Trigonal CdRuPBi from first principles

This crystal was derived from CdRuPAs (R3m; itself made from InP by substitution) by replacing As by Bi.

Method
Structure relaxed by PBE in our DFT code. Relaxed separately: the machine-learned potential PET-OMAD-S.

Computing times, on virtual CPUs of a shared Intel Xeon (Granite Rapids) server
Method | k-points | One run
PBE (our DFT code) | 12×12×12 | 2.2 min on 1 CPU
r2SCAN (our DFT code) | 12×12×12 | 2 min on 1 CPU
PET-OMAD-S | n/a | under 1 s on 1 CPU
One run is the wall time to compute the 4-atom cell from scratch, at fixed geometry with those k-points, plus any analysis of its bands, orbitals and charges, which differs between methods.

An atom moved by 0.8 Å as the cell relaxed, so its bonds may not be those that it was built with. The cell's proportions changed by 27% as it relaxed. A machine-learned potential finds that this structure, once disturbed, distorts and gains at least 90 meV per atom. The density of states is a broadened average over interpolated bands, and can be 20% or more from the value at the Fermi level itself. The formation energy's elemental references include orthorhombic P. The Fermi velocity is from interpolated bands, which at times puts it 10 to 20% too low.

Properties
Property | PBE | PET-OMAD-S
Formation energy (eV/atom) | 0.039 | 0.018
Volume per atom (Å³) | 22.08 | 21.09
Bulk modulus (GPa) | n/a | 72
Density of states at E_F (states/eV per atom) | 0.59 | n/a
Mean Fermi velocity (10⁵ m/s) | 4.7 | n/a

It has no band gap in PBE, and the states at the Fermi level are mainly Ru d and Bi p. PBE in the program VASP has no result, as it relaxes the crystal to another structure. Local-orbital PBE in the program CP2K has no result, as it relaxes the crystal to another structure.

Stability
At 0 K, PET-OMAD-S finds it unstable, with imaginary vibration in a supercell of 16 atoms (down to 33i cm⁻¹). In PBE it is unstable against its elements.

Structure
The crystal is trigonal (R3m). Its primitive cell in extended XYZ format, in Å:
4
Lattice="-3.5561 0 0 1.778 -3.0796 0 1.778 1.0265 8.065" pbc="T T T"
P 0 -2.053 4.169
Bi -1.778 -1.027 1.748
Ru 1.778 -1.027 5.06
Cd 0 -2.053 7.169